Relaxed structures: HfTiZrS3Se3

In HfTiZrS3Se3, every Hf atom was replaced by Nb, Mo or Sn. Each began in the structure of HfTiZrS3Se3, and the atoms and the lattice relaxed within its symmetry.

HfTiZrS3Se3 (R3), relaxed in r2SCAN+D3(BJ) (VASP):
{"group": "R3", "cell": {"a": 6.292, "c": 17.908}, "sites": [["Hf", "3a", 0, 0, 0.9952], ["S", "9b", 0.0161, 0.6721, 0.9194], ["Se", "9b", 0.0095, 0.3416, 0.085], ["Ti", "3a", 0, 0, 0.3316], ["Zr", "3a", 0, 0, 0.66]]}

TiNbZrS3Se3 (R3), relaxed in rev-vdW-DF2 (VASP):
{"group": "R3", "cell": {"a": 6.094, "c": 17.844}, "sites": [["Nb", "3a", 0, 0, 0.996], ["S", "9b", 0.0158, 0.6786, 0.9155], ["Se", "9b", 0.0101, 0.3374, 0.0889], ["Ti", "3a", 0, 0, 0.33], ["Zr", "3a", 0, 0, 0.6609]]}

TiMoZrS3Se3 (R3), spin-polarized, relaxed in rev-vdW-DF2 (VASP):
{"group": "R3", "cell": {"a": 5.987, "c": 17.865}, "sites": [["Mo", "3a", 0, 0, 0.9978], ["S", "9b", 0.0006, 0.6507, 0.5814], ["Se", "9b", 0.0111, 0.3367, 0.0897], ["Ti", "3a", 0, 0, 0.3284], ["Zr", "3a", 0, 0, 0.6605]]}

TiSnZrS3Se3 (R3), relaxed in rev-vdW-DF2 (VASP):
{"group": "R3", "cell": {"a": 6.356, "c": 18.019}, "sites": [["S", "9b", 0.0175, 0.6787, 0.9185], ["Se", "9b", 0.0123, 0.3679, 0.0858], ["Sn", "3a", 0, 0, 0.012], ["Ti", "3a", 0, 0, 0.3211], ["Zr", "3a", 0, 0, 0.6541]]}
